Relaxed structures: YSc6N7

The amount of O in YSc6N7 was varied, by putting it in place of one N atom (site 4 of 4) in cells of 42 and 14 atoms. In each cell the atoms and the lattice relaxed.

YSc6N7 (R-3m), relaxed in r2SCAN (VASP):
{"group": "R-3m", "cell": {"a": 3.23, "c": 55.383}, "sites": [["N", "3a", 0, 0, 0], ["N", "6c", 0, 0, 0.1403], ["N", "6c", 0, 0, 0.2866], ["N", "6c", 0, 0, 0.4269], ["Sc", "6c", 0, 0, 0.0701], ["Sc", "6c", 0, 0, 0.2164], ["Sc", "6c", 0, 0, 0.3567], ["Y", "3b", 0, 0, 0.5]]}

O substituting for N (site 4 of 4) in YSc6N7 (R-3m), 4.76% O, relaxed in r2SCAN (VASP):
{"group": "C2/m", "cell": {"a": 5.589, "b": 9.68, "c": 18.543, "beta": 95.77}, "sites": [["N", "4g", 0, "1/3", 0], ["N", "4i", 0.0733, 0.5, 0.7206], ["N", "4i", 0.1401, 0, 0.4203], ["N", "4i", 0.2131, 0.5, 0.1384], ["N", "8j", 0.0737, 0.1668, 0.7206], ["N", "8j", 0.1401, 0.3333, 0.4204], ["N", "8j", 0.2126, 0.1665, 0.1384], ["O", "2a", 0, 0, 0], ["Sc", "4i", 0.0703, 0, 0.211], ["Sc", "4i", 0.136, 0.5, 0.9282], ["Sc", "4i", 0.216, 0, 0.6487], ["Sc", "8j", 0.0707, "1/3", 0.212], ["Sc", "8j", 0.1461, 0.17, 0.9282], ["Sc", "8j", 0.2163, 0.3334, 0.6487], ["Y", "2d", 0, 0.5, 0.5], ["Y", "4h", 0, 0.1667, 0.5]]}

O substituting for N (site 4 of 4) in YSc6N7 (R-3m), 4.76% O, relaxed in PBEsol (Quantum ESPRESSO):
{"group": "C2/m", "cell": {"a": 5.535, "b": 9.587, "c": 18.367, "beta": 95.77}, "sites": [["N", "4g", 0, "1/3", 0], ["N", "4i", 0.0733, 0.5, 0.7208], ["N", "4i", 0.1399, 0, 0.4199], ["N", "4i", 0.2131, 0.5, 0.1383], ["N", "8j", 0.0738, 0.1668, 0.7208], ["N", "8j", 0.14, 0.3333, 0.4199], ["N", "8j", 0.2126, 0.1665, 0.1383], ["O", "2a", 0, 0, 0], ["Sc", "4i", 0.0703, 0, 0.2109], ["Sc", "4i", 0.1365, 0.5, 0.9283], ["Sc", "4i", 0.2161, 0, 0.6489], ["Sc", "8j", 0.0706, 0.3333, 0.2118], ["Sc", "8j", 0.1459, 0.1698, 0.9283], ["Sc", "8j", 0.2164, 0.3334, 0.6489], ["Y", "2d", 0, 0.5, 0.5], ["Y", "4h", 0, 0.1667, 0.5]]}

O substituting for N (site 4 of 4) in YSc6N7 (R-3m), 14.3% O, relaxed in r2SCAN (VASP):
14
Lattice="-1.6125 2.793 0 1.6125 2.793 0 -1.6125 -0.931 -18.4373" pbc="T T T"
Sc -1.613 0.931 -17.066
N -1.613 2.793 -15.93
Sc 0 1.862 -14.512
N -1.613 0.931 -13.302
Sc -1.613 2.793 -11.952
N 0 1.862 -10.693
Y -1.613 0.931 -9.219
N -1.613 2.793 -7.745
Sc 0 1.862 -6.486
N 0 3.724 -5.136
Sc -1.613 2.793 -3.925
N 0 1.862 -2.507
Sc 0 3.724 -1.371
O 0 0 0

O substituting for N (site 4 of 4) in YSc6N7 (R-3m), 14.3% O, relaxed in PBEsol (Quantum ESPRESSO):
14
Lattice="-1.5971 2.7663 0 1.5971 2.7663 0 -1.5971 -0.9221 -18.2611" pbc="T T T"
Sc -1.597 0.922 -16.906
N -1.597 2.766 -15.777
Sc 0 1.844 -14.377
N -1.597 0.922 -13.179
Sc -1.597 2.766 -11.842
N 0 1.844 -10.6
Y -1.597 0.922 -9.131
N -1.597 2.766 -7.661
Sc 0 1.844 -6.419
N 0 3.688 -5.082
Sc -1.597 2.766 -3.884
N 0 1.844 -2.484
Sc 0 3.688 -1.355
O 0 0 0
